Relaxed structures: Ti4AgZn

The outermost plane of Ag on both faces of a (110) film of Ti4AgZn was replaced by Li, Cu or Au. The film has 24 atoms in its cell. They relaxed, at the in-plane lattice that an earlier step gave it.

A (110) film of Ti4AgZn, about 8 Å thick, relaxed in PBEsol:
24
Lattice="11.1851 0 0 0 4.1614 0 0 0 19.2417" pbc="T T F"
Zn 5.593 0 6.442
Ti 1.958 0 6.619
Ti 9.227 0 6.619
Ag 0 2.081 6.634
Ti 3.86 2.081 6.573
Ti 7.325 2.081 6.573
Ti 3.868 0 8.541
Ti 7.317 0 8.541
Ag 0 0 8.623
Ti 2.028 2.081 8.567
Zn 5.593 2.081 8.622
Ti 9.157 2.081 8.567
Zn 5.593 0 10.62
Ag 0 2.081 10.619
Ti 2.028 0 10.675
Ti 9.157 0 10.675
Ti 3.868 2.081 10.701
Ti 7.317 2.081 10.701
Ag 0 0 12.607
Ti 1.958 2.081 12.623
Ti 9.227 2.081 12.623
Ti 3.86 0 12.669
Ti 7.325 0 12.669
Zn 5.593 2.081 12.8

A (110) film of Ti4AgZn, about 8 Å thick, relaxed in r2SCAN:
24
Lattice="11.1851 0 0 0 4.1614 0 0 0 19.2417" pbc="T T F"
Zn 5.593 0 6.359
Ti 3.896 2.081 6.501
Ti 7.29 2.081 6.501
Ti 1.961 0 6.581
Ti 9.224 0 6.581
Ag 0 2.081 6.578
Ti 3.893 0 8.522
Ti 7.292 0 8.522
Ti 2.049 2.081 8.548
Ti 9.136 2.081 8.548
Ag 0 0 8.606
Zn 5.593 2.081 8.606
Zn 5.593 0 10.635
Ag 0 2.081 10.635
Ti 2.049 0 10.694
Ti 9.136 0 10.694
Ti 3.893 2.081 10.719
Ti 7.292 2.081 10.719
Ag 0 0 12.664
Ti 3.896 0 12.741
Ti 7.29 0 12.741
Ti 1.961 2.081 12.661
Ti 9.224 2.081 12.661
Zn 5.593 2.081 12.883

A (110) film of Ti4AgZn, about 8 Å thick, with Li for the outermost Ag, spin-polarized, relaxed in PBEsol:
24
Lattice="11.1851 0 0 0 4.1614 0 0 0 19.349" pbc="T T F"
Li 0 2.081 6.382
Zn 5.593 0 6.557
Ti 3.84 2.081 6.619
Ti 7.345 2.081 6.619
Ti 2.063 0 6.724
Ti 9.122 0 6.724
Ag 0 0 8.577
Ti 3.866 0 8.636
Ti 7.319 0 8.636
Ti 1.999 2.081 8.631
Zn 5.593 2.081 8.623
Ti 9.186 2.081 8.631
Ti 1.999 0 10.718
Zn 5.593 0 10.726
Ti 9.186 0 10.718
Ti 3.866 2.081 10.713
Ti 7.319 2.081 10.713
Ag 0 2.081 10.772
Ti 2.063 2.081 12.625
Ti 9.122 2.081 12.625
Ti 3.84 0 12.73
Ti 7.345 0 12.73
Zn 5.593 2.081 12.792
Li 0 0 12.967

A (110) film of Ti4AgZn, about 8 Å thick, with Li for the outermost Ag, spin-polarized, relaxed in r2SCAN (doubtful):
24
Lattice="11.1851 0 0 0 4.1614 0 0 0 19.349" pbc="T T F"
Li 0 2.081 6.236
Ti 3.847 2.081 6.504
Ti 7.338 2.081 6.504
Ti 2.075 0 6.636
Zn 5.593 0 6.577
Ti 9.11 0 6.636
Ag 0 0 8.546
Ti 3.851 0 8.624
Ti 7.334 0 8.624
Ti 1.989 2.081 8.609
Zn 5.593 2.081 8.571
Ti 9.196 2.081 8.609
Ti 1.989 0 10.74
Ti 9.196 0 10.74
Ti 3.851 2.081 10.725
Ti 7.334 2.081 10.725
Zn 5.593 0 10.778
Ag 0 2.081 10.803
Ti 2.075 2.081 12.713
Ti 9.11 2.081 12.713
Ti 3.847 0 12.845
Ti 7.338 0 12.845
Zn 5.593 2.081 12.772
Li 0 0 13.113

A (110) film of Ti4AgZn, about 8 Å thick, with Cu for the outermost Ag, spin-polarized, relaxed in PBEsol:
24
Lattice="11.1851 0 0 0 4.1614 0 0 0 19.349" pbc="T T F"
Zn 5.593 0 6.583
Ti 3.771 2.081 6.621
Ti 7.414 2.081 6.621
Ti 1.856 0 6.657
Ti 9.329 0 6.657
Cu 0 2.081 6.906
Ti 3.811 0 8.591
Ti 7.374 0 8.591
Ti 1.972 2.081 8.619
Ti 9.213 2.081 8.619
Ag 0 0 8.682
Zn 5.593 2.081 8.653
Ti 1.972 0 10.73
Zn 5.593 0 10.696
Ti 9.213 0 10.73
Ag 0 2.081 10.667
Ti 3.811 2.081 10.758
Ti 7.374 2.081 10.758
Cu 0 0 12.443
Ti 3.771 0 12.728
Ti 7.414 0 12.728
Ti 1.856 2.081 12.692
Ti 9.329 2.081 12.692
Zn 5.593 2.081 12.766

A (110) film of Ti4AgZn, about 8 Å thick, with Cu for the outermost Ag, spin-polarized, relaxed in r2SCAN:
24
Lattice="11.1851 0 0 0 4.1614 0 0 0 19.349" pbc="T T F"
Ti 3.776 2.081 6.526
Ti 7.409 2.081 6.526
Ti 1.863 0 6.58
Zn 5.593 0 6.554
Ti 9.323 0 6.58
Cu 0 2.081 6.858
Ti 3.816 0 8.577
Ti 7.369 0 8.577
Ti 1.974 2.081 8.601
Zn 5.593 2.081 8.617
Ti 9.211 2.081 8.601
Ag 0 0 8.67
Ti 1.974 0 10.747
Zn 5.593 0 10.731
Ti 9.211 0 10.747
Ag 0 2.081 10.679
Ti 3.816 2.081 10.772
Ti 7.369 2.081 10.772
Cu 0 0 12.491
Ti 3.776 0 12.823
Ti 7.409 0 12.823
Ti 1.863 2.081 12.769
Zn 5.593 2.081 12.795
Ti 9.323 2.081 12.769

A (110) film of Ti4AgZn, about 8 Å thick, with Au for the outermost Ag, spin-polarized, relaxed in PBEsol:
24
Lattice="11.1851 0 0 0 4.1614 0 0 0 19.349" pbc="T T F"
Ti 1.895 0 6.608
Zn 5.593 0 6.569
Ti 9.29 0 6.608
Ti 3.79 2.081 6.61
Ti 7.395 2.081 6.61
Au 0 2.081 6.735
Ti 3.822 0 8.585
Ti 7.363 0 8.585
Ti 1.989 2.081 8.62
Ti 9.196 2.081 8.62
Ag 0 0 8.71
Zn 5.593 2.081 8.656
Ag 0 2.081 10.639
Ti 1.989 0 10.729
Zn 5.593 0 10.693
Ti 9.196 0 10.729
Ti 3.822 2.081 10.764
Ti 7.363 2.081 10.764
Au 0 0 12.614
Ti 3.79 0 12.739
Ti 7.395 0 12.739
Ti 1.895 2.081 12.741
Ti 9.29 2.081 12.741
Zn 5.593 2.081 12.78

A (110) film of Ti4AgZn, about 8 Å thick, with Au for the outermost Ag, spin-polarized, relaxed in r2SCAN:
24
Lattice="11.1851 0 0 0 4.1614 0 0 0 19.349" pbc="T T F"
Ti 1.926 0 6.527
Zn 5.593 0 6.549
Ti 9.259 0 6.527
Ti 3.809 2.081 6.497
Ti 7.377 2.081 6.497
Au 0 2.081 6.681
Ti 3.824 0 8.571
Ti 7.361 0 8.571
Ti 1.992 2.081 8.596
Zn 5.593 2.081 8.613
Ti 9.193 2.081 8.596
Ag 0 0 8.7
Ag 0 2.081 10.649
Zn 5.593 0 10.736
Ti 1.992 0 10.753
Ti 9.193 0 10.753
Ti 3.824 2.081 10.778
Ti 7.361 2.081 10.778
Au 0 0 12.668
Ti 1.926 2.081 12.822
Zn 5.593 2.081 12.8
Ti 9.259 2.081 12.822
Ti 3.809 0 12.852
Ti 7.377 0 12.852
